Relaxed structures: W2SO5

Shear strain was applied to W2SO5 between [001] and [110]. The strain is the decrease of the right angle between them, in hundredths of a radian. Only the atoms relaxed in the strained cells.

W2SO5 (P4mm), relaxed in HSE06 (VASP):
{"group": "P4mm", "cell": {"a": 5.18, "c": 5.65}, "sites": [["O", "1a", 0, 0, 0.6082], ["O", "4d", 0.2504, 0.2504, 0.9904], ["S", "1b", 0.5, 0.5, 0.4468], ["W", "1a", 0, 0, 0.908], ["W", "1b", 0.5, 0.5, 0.0755]]}

W2SO5 (P4mm), relaxed in r2SCAN (VASP):
{"group": "P4mm", "cell": {"a": 5.207, "c": 5.31}, "sites": [["O", "1a", 0, 0, 0.5809], ["O", "4d", 0.2499, 0.2499, 0.9909], ["S", "1b", 0.5, 0.5, 0.4753], ["W", "1a", 0, 0, 0.903], ["W", "1b", 0.5, 0.5, 0.0773]]}

W2SO5 (P4mm), relaxed in TM (VASP) (doubtful: it relaxed to a cell whose proportions differ from the given one's by over 8%):
{"group": "P4mm", "cell": {"a": 5.231, "c": 5.152}, "sites": [["O", "1a", 0, 0, 0.5672], ["O", "4d", 0.2496, 0.2496, 0.9915], ["S", "1b", 0.5, 0.5, 0.4886], ["W", "1a", 0, 0, 0.9003], ["W", "1b", 0.5, 0.5, 0.0777]]}

W2SO5 (P4mm), +1.2% shear strain between [001] and [110], relaxed in HSE06 (VASP):
{"group": "Cm", "cell": {"a": 7.326, "b": 7.326, "c": 5.65, "beta": 90.69}, "sites": [["O", "2a", 0.2497, 0, 0.9902], ["O", "2a", 0.2505, 0.5, 0.9904], ["O", "2a", 0.4964, 0, 0.6081], ["O", "4b", 0.0004, 0.2497, 0.9905], ["S", "2a", 0.0035, 0, 0.4469], ["W", "2a", 0.0003, 0, 0.0755], ["W", "2a", 0.4988, 0, 0.908]]}

W2SO5 (P4mm), +1.2% shear strain between [001] and [110], relaxed in TM (VASP) (doubtful: it relaxed to a cell whose proportions differ from the given one's by over 8%):
{"group": "Cm", "cell": {"a": 7.398, "b": 7.398, "c": 5.152, "beta": 90.69}, "sites": [["O", "2a", 0.2507, 0.5, 0.9803], ["O", "2a", 0.2518, 0, 0.0037], ["O", "2a", 0.495, 0, 0.567], ["O", "4b", 0.497, 0.2496, 0.9911], ["S", "2a", 0.4982, 0.5, 0.4887], ["W", "2a", 0.0043, 0.5, 0.9001], ["W", "2a", 0.006, 0, 0.078]]}

W2SO5 (P4mm), +2.4% shear strain between [001] and [110], relaxed in HSE06 (VASP):
{"group": "Cm", "cell": {"a": 7.327, "b": 7.326, "c": 5.651, "beta": 91.38}, "sites": [["O", "2a", 0.0076, 0, 0.3919], ["O", "2a", 0.2493, 0.5, 0.0108], ["O", "2a", 0.25, 0, 0.0086], ["O", "4b", 0.4995, 0.2497, 0.0096], ["S", "2a", 0.4935, 0, 0.5531], ["W", "2a", 0.0018, 0, 0.092], ["W", "2a", 0.4988, 0, 0.9245]]}

W2SO5 (P4mm), +2.4% shear strain between [001] and [110], relaxed in PBEsol (Quantum ESPRESSO) (doubtful: it relaxed to a cell whose proportions differ from the given one's by over 8%):
{"group": "Cm", "cell": {"a": 7.376, "b": 7.375, "c": 5.176, "beta": 91.38}, "sites": [["O", "2a", 0.0091, 0, 0.4283], ["O", "2a", 0.2483, 0, 0.0034], ["O", "2a", 0.2494, 0.5, 0.0134], ["O", "4b", 0.4992, 0.2504, 0.0089], ["S", "2a", 0.496, 0, 0.5152], ["W", "2a", 0.0009, 0, 0.0972], ["W", "2a", 0.498, 0, 0.9247]]}

W2SO5 (P4mm), +2.4% shear strain between [001] and [110], relaxed in r2SCAN (VASP):
{"group": "Cm", "cell": {"a": 7.365, "b": 7.364, "c": 5.312, "beta": 91.38}, "sites": [["O", "2a", 0.009, 0, 0.419], ["O", "2a", 0.2486, 0, 0.0041], ["O", "2a", 0.249, 0.5, 0.0136], ["O", "4b", 0.4991, 0.25, 0.0094], ["S", "2a", 0.4962, 0, 0.5248], ["W", "2a", 0.001, 0, 0.0969], ["W", "2a", 0.498, 0, 0.9227]]}

W2SO5 (P4mm), +2.4% shear strain between [001] and [110], relaxed in TM (VASP) (doubtful: it relaxed to a cell whose proportions differ from the given one's by over 8%):
{"group": "Cm", "cell": {"a": 7.398, "b": 7.398, "c": 5.153, "beta": 91.38}, "sites": [["O", "2a", 0.0097, 0, 0.433], ["O", "2a", 0.2472, 0, 0.9925], ["O", "2a", 0.2489, 0.5, 0.023], ["O", "4b", 0.0027, 0.2497, 0.0091], ["S", "2a", 0.0003, 0.5, 0.5114], ["W", "2a", 0.4926, 0, 0.9219], ["W", "2a", 0.4958, 0.5, 0.1]]}

W2SO5 (P4mm), +3.6% shear strain between [001] and [110], relaxed in HSE06 (VASP):
{"group": "Cm", "cell": {"a": 7.327, "b": 7.326, "c": 5.651, "beta": 92.07}, "sites": [["O", "2a", 0.0118, 0, 0.3919], ["O", "2a", 0.249, 0.5, 0.0123], ["O", "2a", 0.2496, 0, 0.0071], ["O", "4b", 0.4992, 0.2497, 0.0096], ["S", "2a", 0.4909, 0, 0.553], ["W", "2a", 0.0024, 0, 0.092], ["W", "2a", 0.4979, 0, 0.9245]]}

W2SO5 (P4mm), +3.6% shear strain between [001] and [110], relaxed in PBEsol (Quantum ESPRESSO) (doubtful: it relaxed to a cell whose proportions differ from the given one's by over 8%):
{"group": "Cm", "cell": {"a": 7.376, "b": 7.375, "c": 5.176, "beta": 92.06}, "sites": [["O", "2a", 0.0137, 0, 0.4283], ["O", "2a", 0.2476, 0, 0.0009], ["O", "2a", 0.2489, 0.5, 0.016], ["O", "4b", 0.4988, 0.2504, 0.0089], ["S", "2a", 0.494, 0, 0.5152], ["W", "2a", 0.0013, 0, 0.0971], ["W", "2a", 0.4969, 0, 0.9247]]}

W2SO5 (P4mm), +3.6% shear strain between [001] and [110], relaxed in r2SCAN (VASP):
{"group": "Cm", "cell": {"a": 7.366, "b": 7.364, "c": 5.312, "beta": 92.06}, "sites": [["O", "2a", 0.0136, 0, 0.419], ["O", "2a", 0.2479, 0, 0.0015], ["O", "2a", 0.2485, 0.5, 0.0163], ["O", "4b", 0.4987, 0.25, 0.0094], ["S", "2a", 0.4944, 0, 0.5248], ["W", "2a", 0.0013, 0, 0.0969], ["W", "2a", 0.4969, 0, 0.9227]]}

W2SO5 (P4mm), +3.6% shear strain between [001] and [110], relaxed in TM (VASP) (doubtful: it relaxed to a cell whose proportions differ from the given one's by over 8%):
{"group": "Cm", "cell": {"a": 7.399, "b": 7.398, "c": 5.153, "beta": 92.06}, "sites": [["O", "2a", 0.0139, 0, 0.4329], ["O", "2a", 0.2466, 0, 0.9904], ["O", "2a", 0.2485, 0.5, 0.0252], ["O", "4b", 0.0024, 0.2497, 0.0091], ["S", "2a", 0.4982, 0, 0.5114], ["W", "2a", 0.4916, 0, 0.9219], ["W", "2a", 0.4963, 0.5, 0.1]]}
